Computed properties of Hf2SSe3 (C2/m)

The starting structure is that of HfSe2 (P-3m1), with 1/4 of the Se replaced by S in one ordered arrangement.

How was it computed?
PBE+D3(BJ): plane-wave DFT (our DFT code), gave the structure
HSE06@PBE: hybrid DFT (GPAW), at the PBE+D3(BJ) geometry
PET-OMat-S+D3(BJ): machine-learned potential, relaxed for itself

Computing times, on virtual CPUs of a shared Intel Xeon (Granite Rapids) server
Method | k-points | One run
PBE+D3(BJ) (our DFT code) | 7×7×7 | 91 s on 8 CPUs
r2SCAN (our DFT code) | 7×7×7 | 6.5 min on 2 CPUs
HSE06@PBE (GPAW) | 4×4×4 | not given
PET-OMat-S+D3(BJ) | n/a | under 1 s on 1 CPU
One run is the wall time to compute the 12-atom cell from scratch, at fixed geometry with those k-points, plus any analysis of its bands, orbitals and charges, which differs between methods.

The formation energy's elemental references include the S8 molecule.

Where are the atoms?
data_Hf2SSe3
_symmetry_space_group_name_H-M 'C2/m'
_symmetry_Int_Tables_number 12
_cell_length_a 13.639
_cell_length_b 3.693
_cell_length_c 12.768
_cell_angle_alpha 90
_cell_angle_beta 117.57
_cell_angle_gamma 90
loop_
_atom_site_label
_atom_site_fract_x
_atom_site_fract_y
_atom_site_fract_z
S1 0.3826 0 0.1078
Se1 0.1319 0 0.6499
Se2 0.1335 0 0.1472
Se3 0.3687 0 0.6024
Hf1 0.0018 0 0.7534
Hf2 0 0.5 0
Hf3 0 0.5 0.5

What does the calculation predict?
Band gap (eV): PBE+D3(BJ) gives 0.36, HSE06@PBE gives 1.14
Formation energy (eV/atom): PBE+D3(BJ) gives −1.417, PET-OMat-S+D3(BJ) gives −1.430
Volume per atom (Å³): PBE+D3(BJ) gives 23.76, PET-OMat-S+D3(BJ) gives 23.70
Bulk modulus (GPa): PET-OMat-S+D3(BJ) gives 39

In PBE+D3(BJ) the gap is nearly direct; the valence edge is mainly Se p; the conduction edge is mainly Hf d.

What has been measured?
The measured band gap is 1.349 eV at 300 K (Lin et al., 2022; on samples of about this composition whose sites are disordered), while HSE06@PBE gives 1.14 eV.

What is known of its stability?
At 0 K, PET-OMat-S+D3(BJ) finds no imaginary vibration in a supercell of 24 atoms.